Relaxed structures: HfSnS2Se2

In a sheet of HfSnS2Se2, a fraction x of the S atoms was replaced by Te. Every composition used one cell of 12 atoms with 4 of these sites, and the atoms and the in-plane lattice relaxed.

A sheet of HfSnS2Se2, relaxed in RPBE (SIESTA):
12
Lattice="3.771 6.7883 0 -7.5421 0 0 0 0 16.0727" pbc="T T F"
S -5.657 0.993 6.434
S -1.886 0.993 6.434
S -3.771 4.462 6.575
S 0 4.462 6.575
Hf -3.771 6.782 7.704
Hf 0 6.782 7.704
Sn -1.886 3.558 8.203
Sn 1.886 3.558 8.203
Se -3.771 2.126 9.56
Se 0 2.126 9.56
Se -1.886 5.838 9.591
Se 1.886 5.838 9.591

A sheet of Hf2Sn2TeS3Se4, relaxed in RPBE (SIESTA):
12
Lattice="3.8165 6.9956 0 -7.6331 0 0 0 0 16.1712" pbc="T T F"
Te 0 4.488 6.251
S -5.732 0.849 6.468
S -1.901 0.849 6.468
S -3.817 4.645 6.724
Hf -3.817 0.113 7.807
Hf -3.817 6.975 7.806
Sn -1.9 3.76 8.322
Sn 1.9 3.76 8.322
Se 0 2.192 9.588
Se -3.817 2.262 9.578
Se -1.878 6.04 9.676
Se 1.878 6.04 9.676

A sheet of HfSnTeSSe2, relaxed in PBE (VASP):
12
Lattice="3.7529 6.6984 0 -7.6683 0.0915 0 0 0 16.2257" pbc="T T F"
Te -1.963 0.878 6.162
Te 0.008 4.675 6.225
S -3.923 4.571 6.691
S -5.739 1.177 6.791
Sn -1.977 3.319 7.965
Hf -3.79 6.688 8.057
Hf -3.939 0.154 8.244
Sn 1.848 3.444 8.201
Se -0.072 2.139 9.616
Se -3.836 2.336 9.712
Se -1.959 5.572 9.655
Se 1.851 5.786 9.687

A sheet of HfSnTeSSe2, relaxed in RPBE (SIESTA):
12
Lattice="3.9066 6.9556 0 -7.7995 -0.0075 0 0 0 16.2257" pbc="T T F"
Te -1.981 0.984 6.168
Te 0.143 4.688 6.259
S -5.862 0.935 6.684
S -3.969 4.677 6.727
Sn -1.954 3.384 7.945
Hf -3.758 6.859 8.029
Hf -4.071 0.089 8.123
Sn 1.939 3.752 8.374
Se -0.008 2.21 9.619
Se -1.899 5.742 9.649
Se -3.891 2.309 9.674
Se 1.953 6.059 9.755

A sheet of Hf2Sn2Te3SSe4, relaxed in RPBE (SIESTA):
12
Lattice="3.8878 7.0823 0 -7.7755 0 0 0 0 16.2801" pbc="T T F"
Te -1.944 0.99 6.271
Te -3.892 4.865 6.289
Te 0.004 4.865 6.289
S -5.832 1.09 6.845
Sn -1.944 3.386 8.003
Sn 1.944 3.593 8.214
Hf -7.664 0.06 8.257
Hf -3.999 0.06 8.257
Se -3.846 2.317 9.748
Se -0.042 2.317 9.748
Se -1.944 5.851 9.695
Se 1.944 6.016 9.711

A sheet of HfSnTe2Se2, relaxed in RPBE (SIESTA):
12
Lattice="3.9475 7.1514 0 -7.8951 0 0 0 0 16.3346" pbc="T T F"
Te -5.921 1.01 6.414
Te -1.974 1.01 6.414
Te -3.948 5.052 6.362
Te 0 5.052 6.362
Sn -5.921 3.493 8.032
Sn -1.974 3.493 8.032
Hf -3.948 7.149 8.476
Hf 0 7.149 8.476
Se -3.948 2.355 9.73
Se 0 2.355 9.73
Se -1.974 5.971 9.81
Se 1.974 5.971 9.81
